Relaxed structures: LaYAl2O6

In LaYAl2O6, every La atom was replaced by Ga or In. Each began in the structure of LaYAl2O6, and the atoms and the lattice relaxed within its symmetry.

YInAl2O6 (R32), held on the lattice of LaYAl2O6, relaxed in PBEsol (VASP):
{"group": "R32", "cell": {"a": 5.309, "c": 12.852}, "sites": [["Al", "6c", 0, 0, 0.2473], ["In", "3a", 0, 0, 0], ["O", "9d", 0, 0.5992, 0], ["O", "9e", 0, 0.4155, 0.5], ["Y", "3b", 0, 0, 0.5]]}
